Relaxed structures: La2CuO4

Films of La2CuO4 with (100) faces were cut to different thicknesses. Each has the bulk's composition, and bare surfaces. The in-plane lattice was held at the bulk's, and all atoms relaxed.

The (100) surface of La2CuO4 (I4/mmm), 4.0 Å film, relaxed in PBEsol (VASP):
14
Lattice="12.4941 0 0 0 3.9615 0 0 0 14.9818" pbc="T T F"
O 3.006 0 6.483
O 9.488 0 6.483
Cu 6.247 1.981 6.508
O 0 0 6.609
O 6.247 0 6.56
La 1.825 1.981 6.76
La 10.669 1.981 6.76
La 4.422 0 8.222
La 8.073 0 8.222
O 0 1.981 8.422
O 6.247 1.981 8.372
Cu 0 0 8.474
O 3.241 1.981 8.498
O 9.253 1.981 8.498

The (100) surface of La2CuO4 (I4/mmm), 5.9 Å film, relaxed in PBEsol (VASP):
21
Lattice="12.4941 0 0 0 3.9615 0 0 0 16.9636" pbc="T T F"
O 2.98 0 6.466
O 9.514 0 6.466
O 0 0 6.608
La 1.854 1.981 6.572
Cu 6.247 1.981 6.584
La 10.64 1.981 6.572
O 6.247 0 6.671
Cu 0 0 8.482
La 4.394 0 8.482
La 8.1 0 8.482
O 0 1.981 8.482
O 3.069 1.981 8.482
O 6.247 1.981 8.482
O 9.425 1.981 8.482
O 6.247 0 10.293
O 0 0 10.356
La 1.854 1.981 10.392
Cu 6.247 1.981 10.379
La 10.64 1.981 10.392
O 2.98 0 10.498
O 9.514 0 10.498

The (100) surface of La2CuO4 (I4/mmm), 7.9 Å film, relaxed in PBEsol (VASP):
28
Lattice="12.4941 0 0 0 3.9615 0 0 0 18.9455" pbc="T T F"
O 2.985 0 6.448
O 9.509 0 6.448
O 0 0 6.585
O 6.247 0 6.641
La 1.828 1.981 6.594
Cu 6.247 1.981 6.633
La 10.666 1.981 6.594
La 4.37 0 8.353
La 8.124 0 8.353
O 0 1.981 8.4
Cu 0 0 8.461
O 3.075 1.981 8.465
O 9.42 1.981 8.465
O 6.247 1.981 8.616
O 0 0 10.329
O 3.173 0 10.481
O 6.247 0 10.545
O 9.322 0 10.481
Cu 6.247 1.981 10.485
La 1.877 1.981 10.592
La 10.617 1.981 10.592
Cu 0 0 12.312
O 0 1.981 12.305
La 4.419 0 12.352
La 8.076 0 12.352
O 6.247 1.981 12.361
O 3.262 1.981 12.497
O 9.232 1.981 12.497

The (100) surface of La2CuO4 (I4/mmm), 9.9 Å film, relaxed in PBEsol (VASP):
35
Lattice="12.4941 0 0 0 3.9615 0 0 0 20.9273" pbc="T T F"
O 2.972 0 6.433
O 9.522 0 6.433
La 1.843 1.981 6.583
Cu 6.247 1.981 6.641
La 10.651 1.981 6.583
O 0 0 6.665
O 6.247 0 6.686
La 4.392 0 8.389
La 8.102 0 8.389
O 3.089 1.981 8.44
O 9.405 1.981 8.44
Cu 0 0 8.525
O 0 1.981 8.472
O 6.247 1.981 8.567
O 0 0 10.464
O 3.132 0 10.464
O 6.247 0 10.464
O 9.362 0 10.464
La 1.875 1.981 10.464
Cu 6.247 1.981 10.464
La 10.619 1.981 10.464
Cu 0 0 12.402
O 6.247 1.981 12.36
La 4.392 0 12.539
La 8.102 0 12.539
O 0 1.981 12.455
O 3.089 1.981 12.487
O 9.405 1.981 12.487
O 6.247 0 14.241
O 0 0 14.263
La 1.843 1.981 14.344
Cu 6.247 1.981 14.287
La 10.651 1.981 14.344
O 2.972 0 14.494
O 9.522 0 14.494
